Relaxed structures: YNiIn2

In YNiIn2, a fraction x of the Ni atoms was replaced by Co. Every composition used one cell of 8 atoms with 2 of these sites, and the atoms and the lattice relaxed.

YNiIn2 (Cmcm), relaxed in SOGGA11 (VASP):
{"group": "Cmcm", "cell": {"a": 4.421, "b": 10.708, "c": 7.519}, "sites": [["In", "8f", 0, 0.3564, 0.5493], ["Ni", "4c", 0, 0.212, 0.25], ["Y", "4c", 0, 0.0674, 0.75]]}

YNiIn2 (Cmcm), relaxed in HISS (our DFT code):
{"group": "Cmcm", "cell": {"a": 4.316, "b": 10.378, "c": 7.291}, "sites": [["In", "8f", 0, 0.3545, 0.5495], ["Ni", "4c", 0, 0.2126, 0.25], ["Y", "4c", 0, 0.0659, 0.75]]}

YNiIn2 (Cmcm), relaxed in AM05 (SIESTA):
{"group": "Cmcm", "cell": {"a": 4.292, "b": 10.297, "c": 7.245}, "sites": [["In", "8f", 0, 0.3568, 0.5489], ["Ni", "4c", 0, 0.2115, 0.25], ["Y", "4c", 0, 0.0683, 0.75]]}

Y2CoNiIn4 (Amm2), relaxed in PBEsol (our DFT code):
{"group": "Amm2", "cell": {"a": 7.376, "b": 4.243, "c": 10.223}, "sites": [["Co", "2b", 0.5, 0, 0.7858], ["In", "4c", 0.2, 0, 0.6451], ["In", "4c", 0.3008, 0, 0.3549], ["Ni", "2a", 0, 0, 0.215], ["Y", "2a", 0, 0, 0.9328], ["Y", "2b", 0.5, 0, 0.0664]]}

Y2CoNiIn4 (Amm2), relaxed in SOGGA11 (VASP):
{"group": "Amm2", "cell": {"a": 7.61, "b": 4.394, "c": 10.599}, "sites": [["Co", "2b", 0.5, 0, 0.788], ["In", "4c", 0.201, 0, 0.6456], ["In", "4c", 0.3009, 0, 0.3546], ["Ni", "2a", 0, 0, 0.2137], ["Y", "2a", 0, 0, 0.9335], ["Y", "2b", 0.5, 0, 0.0645]]}

Y2CoNiIn4 (Amm2), relaxed in HSE06 (our DFT code):
{"group": "Amm2", "cell": {"a": 7.444, "b": 4.276, "c": 10.313}, "sites": [["Co", "2b", 0.5, 0, 0.7872], ["In", "4c", 0.2013, 0, 0.6471], ["In", "4c", 0.3008, 0, 0.3528], ["Ni", "2a", 0, 0, 0.215], ["Y", "2a", 0, 0, 0.9351], ["Y", "2b", 0.5, 0, 0.0629]]}

Y2CoNiIn4 (Amm2), relaxed in HISS (our DFT code):
{"group": "Amm2", "cell": {"a": 7.426, "b": 4.263, "c": 10.263}, "sites": [["Co", "2b", 0.5, 0, 0.7872], ["In", "4c", 0.201, 0, 0.6478], ["In", "4c", 0.3012, 0, 0.352], ["Ni", "2a", 0, 0, 0.2152], ["Y", "2a", 0, 0, 0.9357], ["Y", "2b", 0.5, 0, 0.0622]]}

Y2CoNiIn4 (Amm2), relaxed in AM05 (SIESTA):
{"group": "Amm2", "cell": {"a": 7.348, "b": 4.259, "c": 10.221}, "sites": [["Co", "2b", 0.5, 0, 0.7869], ["In", "4c", 0.2004, 0, 0.6446], ["In", "4c", 0.3001, 0, 0.3555], ["Ni", "2a", 0, 0, 0.2138], ["Y", "2a", 0, 0, 0.9325], ["Y", "2b", 0.5, 0, 0.0667]]}

YCoIn2 (Cmcm), relaxed in PBEsol (our DFT code):
{"group": "Cmcm", "cell": {"a": 4.209, "b": 10.091, "c": 7.503}, "sites": [["Co", "4c", 0, 0.2163, 0.25], ["In", "8f", 0, 0.3535, 0.5511], ["Y", "4c", 0, 0.0659, 0.75]]}

YCoIn2 (Cmcm), relaxed in HSE06 (our DFT code):
{"group": "Cmcm", "cell": {"a": 4.252, "b": 10.099, "c": 7.587}, "sites": [["Co", "4c", 0, 0.2145, 0.25], ["In", "8f", 0, 0.3513, 0.5507], ["Y", "4c", 0, 0.0627, 0.75]]}

YCoIn2 (Cmcm), relaxed in HISS (our DFT code):
{"group": "Cmcm", "cell": {"a": 4.259, "b": 10.15, "c": 7.476}, "sites": [["Co", "4c", 0, 0.2122, 0.25], ["In", "8f", 0, 0.3508, 0.5513], ["Y", "4c", 0, 0.0616, 0.75]]}

YCoIn2 (Cmcm), relaxed in AM05 (SIESTA):
{"group": "Cmcm", "cell": {"a": 4.237, "b": 10.138, "c": 7.43}, "sites": [["Co", "4c", 0, 0.2142, 0.25], ["In", "8f", 0, 0.3544, 0.5503], ["Y", "4c", 0, 0.0663, 0.75]]}
